Monoclinic Cd2SnHgS2Te2 from first principles

Cd2SnHgS2Te2 was derived from CdHgSTe (Cm; itself made from CdTe by substitution) by replacing 50% of the Hg by Sn in an ordered pattern.

Structure relaxed by r2SCAN in a DFT program. Relaxed separately: the hybrid HSE06, PBEsol and the machine-learned potential PET-OMat-S.

Computing times, on virtual CPUs of a shared Intel Xeon server
Method | k-points | One run
r2SCAN | 9×9×5 | 3.5 min on 6 CPUs
PBEsol | 9×9×5 | 5.1 min on 6 CPUs
r2SCAN (second run) | 9×9×5 | 3.2 min on 4 CPUs
HSE06 | 9×9×5 | 5.5 min on 16 CPUs
PET-OMat-S | n/a | under 1 s on 1 CPU
One run is the wall time to compute the 8-atom cell from scratch, at fixed geometry with those k-points, plus any analysis of its bands, orbitals and charges, which differs between methods.

The formation energy's elemental references include the S8 molecule. HSE06 tends to make a metal's bands too wide and its moments too large, so a GGA is often nearer to measurement. The density of states is a broadened average over interpolated bands, and can be 20% or more from the value at the Fermi level itself.

The crystal is monoclinic (Cm). Its primitive cell in JSON:
{"lattice_angstrom": [[-2.3286, -1.4137, 6.6834], [2.3286, -1.4137, 6.6834], [0.0, 8.0107, -0.0155]], "species": ["S", "S", "Cd", "Cd", "Te", "Te", "Sn", "Hg"], "fractional": [[0.4485, 0.4485, 0.7908], [0.7071, 0.7071, 0.5756], [0.5184, 0.5184, 0.5251], [0.7417, 0.7417, 0.2689], [0.9532, 0.9532, 0.3435], [0.1773, 0.1773, 0.0525], [0.9526, 0.9526, 0.9559], [0.251, 0.251, 0.7378]]}

Formation energy (eV/atom): r2SCAN gives −0.373, HSE06 gives −0.372, PBEsol gives −0.273, PET-OMat-S gives −0.306
Volume per atom (Å³): r2SCAN gives 31.16, HSE06 gives 31.38, PBEsol gives 30.09, PET-OMat-S gives 32.80
Bulk modulus (GPa): PET-OMat-S gives 29
Density of states within 0.4 eV of E_F (states/eV per atom): r2SCAN gives 0.10, HSE06 gives 0.06, PBEsol gives 0.11

It has no band gap in r2SCAN. It has none in HSE06 either.

At 0 K, PET-OMat-S finds a vibration that is very soft or unstable.